Ti3NbNi2 (P4/mmm)

Ti3NbNi2 was built from Ti3MoCo2 (P4/mmm) by replacing Mo by Nb, then replacing Co by Ni.

Method
The geometry is from PBEsol (our DFT code, 420 eV cutoff) under symmetry constraints. Values from the machine-learned potential PET-OMat-S and LDA (VASP) follow a separate relaxation.

Computing times, on virtual CPUs of a shared AMD EPYC server
Method | k-points | One run
PBEsol (our DFT code) | 13×13×4 | 32 s on 1 CPU
LDA (VASP) | 13×13×4 | not given
PET-OMat-S | n/a | under 1 s on 1 CPU
One run is the wall time to compute the 6-atom cell from scratch, at fixed geometry with those k-points, plus any analysis of its bands, orbitals and charges, which differs between methods.

A machine-learned potential finds that this structure, once disturbed, distorts and gains at least 6 meV per atom. The properties listed below are for a state with no moment on Ni. The density of states is a broadened average over interpolated bands, and can be 20% or more from the value at the Fermi level itself.

Structure
Tetragonal, P4/mmm (No. 123), with a = 3.084 Å, c = 9.027 Å
Ti 1a (0, 0, 0), 2g (0, 0, 0.317)
Ni 2h (1/2, 1/2, 0.151)
Nb 1d (1/2, 1/2, 1/2)

Properties
Property | PBEsol | PET-OMat-S | LDA
Formation energy (eV/atom) | −0.233 | −0.233 | −0.244
Volume per atom (Å³) | 14.31 | 14.91 | 13.84
Bulk modulus (GPa) | n/a | 141 | n/a
Density of states at E_F (states/eV per atom) | 1.29 | n/a | 1.26
Highest phonon at Γ (cm⁻¹) | 300 | 291 | n/a

It has no band gap in PBEsol. r2SCAN in our DFT code has no result, as it relaxes the crystal to another structure. The hybrid HSE06 in our DFT code has no result, as its relaxation didn't settle in 14 steps.

Stability
At 0 K, PBEsol finds almost no stiffness against one strain.